Relaxed structures: CuCo2AlO4

Hydrostatic pressure was applied to CuCo2AlO4. The atoms and the lattice relaxed at each pressure.

CuCo2AlO4 (C2/m), at 3 GPa, relaxed in PBE (GPAW):
{"group": "C2/m", "cell": {"a": 11.645, "b": 2.861, "c": 4.936, "beta": 98.1}, "sites": [["Al", "2d", 0, 0.5, 0.5], ["Co", "4i", 0.2497, 0.5, 0.2494], ["Cu", "2a", 0, 0, 0], ["O", "4i", 0.1627, 0.5, 0.5578], ["O", "4i", 0.1653, 0, 0.0537]]}

CuCo2AlO4 (C2/m), at 6 GPa, relaxed in PBE (GPAW) (doubtful):
{"group": "C2/m", "cell": {"a": 11.623, "b": 2.842, "c": 4.9, "beta": 98.06}, "sites": [["Al", "2d", 0, 0.5, 0.5], ["Co", "4i", 0.2497, 0.5, 0.2496], ["Cu", "2a", 0, 0, 0], ["O", "4i", 0.1624, 0.5, 0.5577], ["O", "4i", 0.165, 0, 0.0537]]}

CuCo2AlO4 (C2/m), at 12 GPa, relaxed in PBE (GPAW):
{"group": "C2/m", "cell": {"a": 11.583, "b": 2.807, "c": 4.834, "beta": 97.97}, "sites": [["Al", "2d", 0, 0.5, 0.5], ["Co", "4i", 0.2497, 0.5, 0.2499], ["Cu", "2a", 0, 0, 0], ["O", "4i", 0.1617, 0.5, 0.5576], ["O", "4i", 0.1643, 0, 0.0536]]}
